Crystal record: NaCrSnO4 (Imma)

The starting structure is that of LiMnSnO4 (Imma), with Mn replaced by Cr, and Li replaced by Na.

Method
VASP relaxed the atoms and the lattice in PBE+U, with PBE PAW potentials (O, Na_pv, Cr_pv, Sn_d), a 520 eV cutoff, Gaussian smearing of 0.05 eV, U = 3.7 eV on Cr d and 4×4×2 k-points along the computed cell's own vectors. r2SCAN was run once at that geometry, with no U, from the same starting spins. Its potential for Cr has the 3p shell in the core. The spins are collinear and spin–orbit coupling is left out, so no moment has an orbital part. An atom's moment is the part within a sphere round it, so the atoms' moments needn't add up to the cell's. In a test, such moments on V to Ni lay typically 0.2 to 0.4 μB from measured ordered moments. In a test, a search of spin orders like the one below ended with antiparallel spins for three in four known antiferromagnets, and with parallel ones for seven in eight ferromagnets.

Computing times, on virtual CPUs of a shared Intel Xeon server
Method | k-points | Work | Runs | Total CPU time
PBE+U (VASP) | 4×4×2 | 1 cell of 28 atoms, relaxed | 6 | 3.4 h
r2SCAN (VASP) | 4×4×2 | 1 cell of 28 atoms, fixed geometry | 1 | 1.8 h
A total includes any relaxation, mostly from another method's geometry, and further runs for band edges, spin states, other properties or references, whose cells and meshes can differ.

The PBE+U formation energy is against the pure elements, each relaxed by the same method but with no U on Cr. It includes the fitted corrections of Wang et al. (2021) that the Materials Project uses: −0.687 eV for each O and −1.999 eV for each Cr. In a test on known compounds, such values lay typically 0.05 eV per atom from measured enthalpies, and over 0.18 in one case of ten. It doesn't show whether the crystal is stable against other compounds.

Results
Net spin moment of the 28-atom cell: PBE+U gives 0.00 μB, r2SCAN gives 0.00 μB
Formation energy: PBE+U gives −2.185 eV/atom
Volume: PBE+U gives 12.84 Å³ per atom

In PBE+U the state given has antiparallel spins that cancel, and a gap at the computed k-points. Its spins started with sizes of 4 μB on Cr. The cell was doubled to hold this order. The crystal was first relaxed from a start with parallel spins, and two other patterns of signs were then tried at that geometry. The lower lay 2 meV per atom of Cr below the first state, so it was relaxed in its turn and is the one given. The first had parallel spins, with a net moment of 12.00 μB for this cell. So small a difference leaves the true order open. The relaxation kept the symmetry of the atoms and their starting spins. Any distortions of under 0.02 Å were then averaged out.

Structure
The crystal is orthorhombic (Imma). Its 28-atom cell in extended XYZ format, in Å:
28
Lattice="6.2458 0 0 3.1229 3.2251 4.462 0 -6.4502 8.924" pbc="T T T"
O 7.986 1.613 4.625
O 7.628 -1.613 9.087
O 1.74 -1.613 4.299
O 1.383 -4.838 8.761
O 6.246 -2.952 11.004
O 3.123 -3.498 6.542
O 3.123 -0.273 2.382
O 6.246 0.273 6.844
O 4.863 -1.613 9.087
O 4.506 1.613 4.625
O 4.863 -4.838 8.761
O 4.506 -1.613 4.299
O 3.123 0.273 6.542
O 6.246 -0.273 2.08
O 6.246 -3.498 6.844
O 3.123 -2.952 11.306
Na 6.246 1.613 3.278
Na 3.123 -4.838 10.108
Na 3.123 -1.613 7.74
Na 6.246 -1.613 5.646
Cr 1.561 -1.613 2.231
Cr 1.561 -4.838 6.693
Cr 4.684 -4.838 6.693
Cr 4.684 -1.613 2.231
Sn 6.246 -3.225 8.924
Sn 0 0 0
Sn 3.123 0 4.462
Sn 3.123 -3.225 4.462

Spin moments in μB, in the same order of atoms:
PBE+U: −0.02 0.02 −0.02 0.02 0.04 0.04 −0.04 −0.04 0.02 −0.02 0.02 −0.02 −0.04 −0.04 0.04 0.04 0.00 0.00 0.00 0.00 2.98 −2.98 −2.98 2.98 −0.03 0.00 0.03 0.00
r2SCAN: −0.01 0.01 −0.01 0.01 0.02 0.02 −0.02 −0.02 0.01 −0.01 0.01 −0.01 −0.02 −0.02 0.02 0.02 0.00 0.00 0.00 0.00 2.93 −2.93 −2.93 2.93 −0.04 0.00 0.04 0.00